Tetragonal NbCuCo2 from first principles

This crystal was built from TaRuCo2 (P4/mmm; itself made from TaCo3 by substitution) by replacing Ru by Cu, then replacing Ta by Nb.

VASP relaxed the cell in PBEsol, with PBE PAW potentials (Co, Cu, Nb_sv), a 500 eV cutoff, Gaussian smearing of 0.1 eV. A copy was also relaxed with the machine-learned potential SevenNet-0.

Computing times, on virtual CPUs of a shared server
Method | k-points | One run
PBEsol (VASP) | 10×10×11 | 71 s on 1 CPU
SevenNet-0 | n/a | under 1 s on 1 CPU
One run is the wall time to compute the 4-atom cell from scratch, at fixed geometry with those k-points, plus any analysis of its bands, orbitals and charges, which differs between methods.

The density of states is a broadened average over interpolated bands, and can be 20% or more from the value at the Fermi level itself. The properties listed below are for a state with no moment on Co. The Fermi velocity is from interpolated bands, which at times puts it 10 to 20% too low.

Formation energy (eV/atom): PBEsol gives −0.119, SevenNet-0 gives 0.027
Volume per atom (Å³): PBEsol gives 11.92, SevenNet-0 gives 12.49
Bulk modulus (GPa): SevenNet-0 gives 190
Density of states at E_F (states/eV per atom): PBEsol gives 0.20
Highest phonon at Γ (cm⁻¹): PBEsol gives 268, SevenNet-0 gives 217
Mean Fermi velocity (10⁵ m/s): PBEsol gives 4.1

It has no band gap in PBEsol, and the states at the Fermi level are mainly Co d and Nb d.

At 0 K, PBEsol finds no imaginary vibration at the zone centre.

data_NbCuCo2
_symmetry_space_group_name_H-M 'P4/mmm'
_symmetry_Int_Tables_number 123
_cell_length_a 3.776
_cell_length_b 3.776
_cell_length_c 3.342
_cell_angle_alpha 90
_cell_angle_beta 90
_cell_angle_gamma 90
loop_
_atom_site_label
_atom_site_fract_x
_atom_site_fract_y
_atom_site_fract_z
Co1 0 0.5 0.5
Cu1 0.5 0.5 0
Nb1 0 0 0